Relaxed structures: GeSiC2

Films of GeSiC2 with (11-20) faces were cut to different thicknesses. Hydrogen caps every broken bond. Indices refer to the conventional cell of the ordered crystal (R3m). On the cubic axes of the simpler crystal in which Si and Ge aren't told apart, (11-20) is of the type {110}. The in-plane lattice was held at the bulk's, and all atoms relaxed.

The (11-20) surface of GeSiC2 (R3m), 4.7 Å film, hydrogen-capped, relaxed in PBEsol (VASP):
20
Lattice="5.4666 0.0002 0 -1.821 5.1522 0 0 0 18.6892" pbc="T T F"
H 2.064 0.555 6.467
H 3.832 3.009 6.58
H 5.092 0.335 6.918
H 1.376 2.821 6.861
Ge 2.744 0 7.744
C 4.582 0.674 7.842
Si -0.894 2.555 7.817
C 0.858 3.207 7.758
C 1.788 0.616 9.345
Ge 1.825 2.571 9.345
C 3.696 3.239 9.345
Si -1.798 5.139 9.345
C 4.582 0.674 10.847
Ge 2.744 0 10.945
Si -0.894 2.555 10.872
C 0.858 3.207 10.931
H 5.092 0.335 11.772
H 1.376 2.821 11.828
H 3.832 3.009 12.109
H 2.064 0.555 12.222

The (11-20) surface of GeSiC2 (R3m), 6.3 Å film, hydrogen-capped, relaxed in PBEsol (VASP):
24
Lattice="5.4666 0.0002 0 -1.821 5.1522 0 0 0 20.2713" pbc="T T F"
H 2.077 0.555 6.445
H 3.823 3.006 6.592
H 5.103 0.337 6.941
H 1.367 2.816 6.857
Ge 2.741 0.001 7.732
Si -0.898 2.559 7.829
C 0.853 3.209 7.753
C 4.577 0.677 7.857
C 1.785 0.618 9.328
Ge 1.825 2.573 9.339
C 3.697 3.239 9.359
Si -1.805 5.145 9.362
C 4.607 0.663 10.912
Si -0.895 2.569 10.909
C 0.874 3.194 10.944
Ge 0.914 5.149 10.932
C 3.666 3.253 12.414
Si -1.809 5.135 12.442
C 1.764 0.633 12.518
Ge 1.83 2.577 12.539
H 4.192 2.913 13.33
H 2.278 0.24 13.414
H 4.734 0.43 13.679
H 1.167 3.131 13.826

The (11-20) surface of GeSiC2 (R3m), 7.9 Å film, hydrogen-capped, relaxed in PBEsol (VASP):
28
Lattice="5.4666 0.0002 0 -1.821 5.1522 0 0 0 21.8535" pbc="T T F"
H 2.083 0.559 6.442
H 3.811 3.006 6.61
H 1.356 2.815 6.845
H 5.108 0.341 6.952
Ge 2.742 0.001 7.729
C 0.851 3.209 7.746
Si -0.9 2.559 7.84
C 4.577 0.676 7.865
C 1.785 0.619 9.324
Ge 1.823 2.572 9.329
C 3.695 3.239 9.373
Si -1.806 5.146 9.373
C 4.613 0.66 10.927
Si -0.898 2.572 10.927
C 0.874 3.196 10.927
Ge 0.918 5.149 10.927
C 1.785 0.619 12.53
Ge 1.823 2.572 12.524
C 3.695 3.239 12.481
Si -1.806 5.146 12.481
C 4.577 0.676 13.988
Si -0.9 2.559 14.013
Ge 2.742 0.001 14.124
C 0.851 3.209 14.107
H 5.108 0.341 14.902
H 1.356 2.815 15.008
H 3.811 3.006 15.244
H 2.083 0.559 15.411

The (11-20) surface of GeSiC2 (R3m), 9.5 Å film, hydrogen-capped, relaxed in PBEsol (VASP):
32
Lattice="5.4666 0.0002 0 -1.821 5.1522 0 0 0 23.4357" pbc="T T F"
H 2.088 0.559 6.436
H 3.806 3.005 6.618
H 1.351 2.813 6.844
H 5.111 0.342 6.963
Ge 2.74 0.001 7.727
C 0.85 3.21 7.746
Si -0.902 2.56 7.847
C 4.574 0.677 7.875
C 1.783 0.62 9.319
Ge 1.823 2.573 9.328
C 3.694 3.24 9.381
Si -1.807 5.147 9.381
C 4.611 0.661 10.939
Si -0.899 2.574 10.937
C 0.873 3.198 10.923
Ge 0.916 5.149 10.919
C 1.784 0.621 12.512
Ge 1.826 2.573 12.517
C 3.7 3.237 12.497
Si -1.81 5.15 12.498
C 4.605 0.664 14.055
Si -0.896 2.571 14.054
C 0.873 3.196 14.117
Ge 0.912 5.149 14.108
C 3.664 3.253 15.561
Si -1.812 5.136 15.588
C 1.76 0.634 15.69
Ge 1.83 2.577 15.708
H 4.201 2.919 16.472
H 2.261 0.237 16.592
H 4.716 0.429 16.817
H 1.178 3.135 16.999
